Relaxed structures: ScTaO4

The Sc and Ta atoms of ScTaO4 were arranged in different patterns on the sites that they share. All patterns used one cell of 24 atoms with 8 of these sites, and the atoms and the lattice relaxed.

ScTaO4 (Pnc2), relaxed in HSE06 (VASP):
{"group": "Pnc2", "cell": {"a": 5.152, "b": 4.779, "c": 5.685}, "sites": [["O", "4c", 0.1863, 0.7107, 0.3888], ["O", "4c", 0.3434, 0.2375, 0.1121], ["Sc", "2a", 0, 0, 0.1739], ["Ta", "2b", 0.5, 0, 0.8227]]}

ScTaO4 (P21212), relaxed in HSE06 (VASP):
{"group": "P2_12_12", "cell": {"a": 4.736, "b": 5.153, "c": 5.747}, "sites": [["O", "4c", 0.2169, 0.3387, 0.6485], ["O", "4c", 0.2352, 0.8228, 0.8781], ["Sc", "2a", 0, 0, 0.5777], ["Ta", "2b", 0, 0.5, 0.9015]]}

ScTaO4 (P21212), relaxed in PBEsol (VASP):
{"group": "P2_12_12", "cell": {"a": 4.727, "b": 5.144, "c": 5.742}, "sites": [["O", "4c", 0.2191, 0.1624, 0.3525], ["O", "4c", 0.2352, 0.676, 0.1228], ["Sc", "2b", 0, 0.5, 0.4224], ["Ta", "2a", 0, 0, 0.0988]]}

ScTaO4 (P21212), relaxed in r2SCAN (VASP):
{"group": "P2_12_12", "cell": {"a": 4.738, "b": 5.165, "c": 5.761}, "sites": [["O", "4c", 0.2184, 0.3383, 0.6485], ["O", "4c", 0.2357, 0.8233, 0.8774], ["Sc", "2a", 0, 0, 0.5779], ["Ta", "2b", 0, 0.5, 0.9017]]}

ScTaO4 (P1), relaxed in PBEsol (VASP):
24
Lattice="-4.7609 0.0087 -5.1472 4.7634 0.0041 -5.1535 4.7649 -5.7089 0.004" pbc="T T T"
Ta 2.415 -3.86 -9.042
Ta 0.066 -0.971 -9.022
O 3.655 -5.057 -8.203
O 3.46 -2.177 -8.142
O 1.386 -3.449 -7.36
O 1.113 -0.723 -7.35
Sc 4.783 -4.686 -6.436
Ta 2.371 -1.951 -6.347
O 3.381 -3.436 -5.635
O 3.661 -0.725 -5.562
O -1.014 -0.622 -5.493
O -1.32 -3.492 -5.447
O 1.242 -2.109 -4.793
O 1.025 -5.144 -4.691
O 5.905 -5.054 -4.666
O 6.025 -2.239 -4.651
Sc 2.341 -3.829 -3.808
Ta -0.097 -0.889 -3.818
O 3.534 -2.14 -3.057
O 3.706 -5.11 -3.02
O 1.053 -0.631 -2.25
O 1.331 -3.472 -2.135
Sc 4.801 -4.74 -1.29
Sc 2.383 -1.885 -1.343

ScTaO4 (P1), relaxed in r2SCAN (VASP):
24
Lattice="-4.7738 0.0096 -5.1678 4.7766 0.0038 -5.1745 4.7786 -5.7328 0.0041" pbc="T T T"
Ta 2.424 -3.882 -9.075
Ta 0.073 -0.983 -9.056
O 3.66 -5.077 -8.239
O 3.473 -2.18 -8.176
O 1.395 -3.46 -7.392
O 1.116 -0.726 -7.383
Sc 4.797 -4.705 -6.463
Ta 2.379 -1.956 -6.369
O 3.388 -3.441 -5.662
O 3.668 -0.732 -5.583
O -1.328 -3.507 -5.461
O -1.016 -0.622 -5.507
O 1.246 -2.114 -4.818
O 1.028 -5.174 -4.708
O 5.925 -5.068 -4.682
O 6.037 -2.246 -4.67
Sc 2.349 -3.846 -3.826
Ta -0.1 -0.894 -3.831
O 3.553 -2.148 -3.07
O 3.719 -5.136 -3.035
O 1.055 -0.634 -2.266
O 1.333 -3.484 -2.147
Sc 4.813 -4.761 -1.293
Sc 2.39 -1.893 -1.347
